Computed properties of C12H8Br2AuN4 (P-1)

This crystal was built from C12H8Br2CuN4 (P-1) by replacing Cu by Au.

How was it computed?
Our DFT code relaxed the cell in r2SCAN+D3(BJ), with our DFT code's soft PAW datasets, plane waves to 500 eV, Gaussian smearing of 0.1 eV. A copy was also relaxed with rVV10 (our DFT code).

Computing times, on virtual CPUs of a shared AMD EPYC server
Method | k-points | One run
r2SCAN+D3(BJ) (our DFT code) | 5×5×5 | 2.6 min on 1 CPU
r2SCAN+D3(BJ) (VASP) | 5×5×5 | not given
rVV10 (our DFT code) | 5×5×5 | 92 s on 1 CPU
r2SCAN (our DFT code) | 5×5×5 | 91 s on 1 CPU
HSE06+D3(BJ) (our DFT code) | 5×5×5 | 78 s on 8 CPUs
One run is the wall time to compute the 27-atom cell from scratch, at fixed geometry with those k-points, plus any analysis of its bands, orbitals and charges, which differs between methods.

The formation energy's elemental references include the Br2 molecule and diamond-cubic C. The density of states is a broadened average over interpolated bands, and can be 20% or more from the value at the Fermi level itself. A review of the runs doubts the band gap, density of states and formation energy, as a missing or small moment may come from starting with too little spin, or none.

Where are the atoms?
Triclinic, P-1 (No. 2), with a = 7.188 Å, b = 7.301 Å, c = 7.961 Å, α = 117.2°, β = 106.3°, γ = 98.3°
H 2i (0.001, 0.706, 0.170), 2i (0.172, 0.730, 0.501), 2i (0.432, 0.083, 0.801), 2i (0.292, 0.357, 0.420)
C 2i (0.110, 0.857, 0.305), 2i (0.792, 0.128, 0.511), 2i (0.350, 0.067, 0.655), 2i (0.385, 0.245, 0.630), 2i (0.275, 0.222, 0.443), 2i (0.463, 0.553, 0.213)
N 2i (0.142, 0.031, 0.285), 2i (0.335, 0.389, 0.091)
Au 1a (0, 0, 0)
Br 2i (0.838, 0.305, 0.164)

What does the calculation predict?
Formation energy (eV/atom): r2SCAN+D3(BJ) gives 0.022, rVV10 gives −0.021
Volume per atom (Å³): r2SCAN+D3(BJ) gives 12.51, rVV10 gives 12.61
Density of states within 0.4 eV of E_F (states/eV per atom): r2SCAN+D3(BJ) gives 0.10, rVV10 gives 0.10

It has no band gap in r2SCAN+D3(BJ), and the states at the Fermi level are mainly Br p and Au d. It has none in HSE06+D3(BJ) either.

What is known of its stability?
In r2SCAN+D3(BJ) it is unstable against its elements.